Orthorhombic Cs2Cu2ZrTe4 from first principles

The starting structure is a calculated one, made by putting other elements into a structure from the Materials Project or the Crystallography Open Database and relaxing it with the learned potential PET-OMat.

VASP relaxed the cell in HSE06, with PBE PAW potentials (Cu, Zr_sv, Te_GW, Cs_sv), a 500 eV cutoff, Gaussian smearing of 0.02 eV, 25% exact exchange screened at 0.2 1/Å, and energies, forces and stresses corrected to twice the k-points along each axis by r2SCAN's change. A copy was also relaxed with r2SCAN (VASP) and the machine-learned potential PET-OMat-S.

Computing times, on virtual CPUs of a shared Intel Xeon server
Method | k-points | One run
HSE06 (VASP) | 3×3×3 | not given
r2SCAN (VASP) | 5×5×5 | not given
SCAN (GPAW) | 5×5×5 | 10 min on 2 CPUs
MS1 (VASP) | 5×5×5 | not given
revM11 (VASP) | 3×3×3 | not given
PET-OMat-S | n/a | under 1 s on 1 CPU
One run is the wall time to compute the 9-atom cell from scratch, at fixed geometry with those k-points, plus any analysis of its bands, orbitals and charges, which differs between methods. Semilocal runs correct the energies, forces and stresses of HSE06 (VASP) for a coarse k-mesh, and a single run's time leaves them out.

Spin-orbit coupling is left out of the properties listed below, though the crystal holds Te. The HSE06 k-mesh is coarse, which can put its gap about 0.05 eV off.

data_Cs2Cu2ZrTe4
_symmetry_space_group_name_H-M 'C222'
_symmetry_Int_Tables_number 21
_cell_length_a 6.335
_cell_length_b 15.521
_cell_length_c 6.339
_cell_angle_alpha 90
_cell_angle_beta 90
_cell_angle_gamma 90
loop_
_atom_site_label
_atom_site_fract_x
_atom_site_fract_y
_atom_site_fract_z
Cu1 0 0 0
Cu2 0 0.5 0.5
Zr1 0 0.5 0
Te1 0.2458 0.0964 0.7461
Cs1 0.25 0.25 0.2507

Property | HSE06 | r2SCAN | PET-OMat-S
Band gap (eV) | 2.02 | 1.54 | n/a
Formation energy (eV/atom) | −0.934 | −0.924 | −0.776
Volume per atom (Å³) | 34.63 | 34.22 | 34.72
Bulk modulus (GPa) | n/a | n/a | 21

In HSE06 the gap is indirect. revM11 typically makes a semiconductor's gap 4.3 eV too wide. The hybrid revM11 in the program VASP disagrees on the band gap, giving 6.24 eV. Local-orbital WC in the program SIESTA disagrees on the volume per atom, giving 31.68 Å³.

At 0 K, PET-OMat-S finds no imaginary vibration in a supercell of 72 atoms.